Relaxed structures: LiAg2Al

In LiAg2Al, every Ag atom was replaced by Cu or Au. Each began in the structure of LiAg2Al, and the atoms and the lattice relaxed within its symmetry.

LiAg2Al (Fm-3m), relaxed in LDA (VASP):
{"group": "Fm-3m", "cell": {"a": 6.168}, "sites": [["Ag", "8c", 0.25, 0.25, 0.25], ["Al", "4b", 0, 0, 0.5], ["Li", "4a", 0, 0, 0]]}

LiCu2Al (Fm-3m), relaxed in PBEsol (Quantum ESPRESSO):
{"group": "Fm-3m", "cell": {"a": 5.798}, "sites": [["Al", "4b", 0, 0, 0.5], ["Cu", "8c", 0.25, 0.25, 0.25], ["Li", "4a", 0, 0, 0]]}

LiCu2Al (Fm-3m), relaxed in LDA (VASP):
{"group": "Fm-3m", "cell": {"a": 5.755}, "sites": [["Al", "4b", 0, 0, 0.5], ["Cu", "8c", 0.25, 0.25, 0.25], ["Li", "4a", 0, 0, 0]]}

LiCu2Al (Fm-3m), relaxed in r2SCAN (VASP):
{"group": "Fm-3m", "cell": {"a": 5.838}, "sites": [["Al", "4b", 0, 0, 0.5], ["Cu", "8c", 0.25, 0.25, 0.25], ["Li", "4a", 0, 0, 0]]}

LiAu2Al (Fm-3m), relaxed in PBEsol (Quantum ESPRESSO):
{"group": "Fm-3m", "cell": {"a": 6.201}, "sites": [["Al", "4b", 0, 0, 0.5], ["Au", "8c", 0.25, 0.25, 0.25], ["Li", "4a", 0, 0, 0]]}

LiCu2Al (Fm-3m), held on the lattice of LiAg2Al, relaxed in PBEsol (Quantum ESPRESSO):
{"group": "Fm-3m", "cell": {"a": 6.237}, "sites": [["Al", "4b", 0, 0, 0.5], ["Cu", "8c", 0.25, 0.25, 0.25], ["Li", "4a", 0, 0, 0]]}

LiCu2Al (Fm-3m), held on the lattice of LiAg2Al, relaxed in LDA (VASP):
{"group": "Fm-3m", "cell": {"a": 6.168}, "sites": [["Al", "4b", 0, 0, 0.5], ["Cu", "8c", 0.25, 0.25, 0.25], ["Li", "4a", 0, 0, 0]]}

LiCu2Al (Fm-3m), held on the lattice of LiAg2Al, relaxed in r2SCAN (VASP):
{"group": "Fm-3m", "cell": {"a": 6.284}, "sites": [["Al", "4b", 0, 0, 0.5], ["Cu", "8c", 0.25, 0.25, 0.25], ["Li", "4a", 0, 0, 0]]}
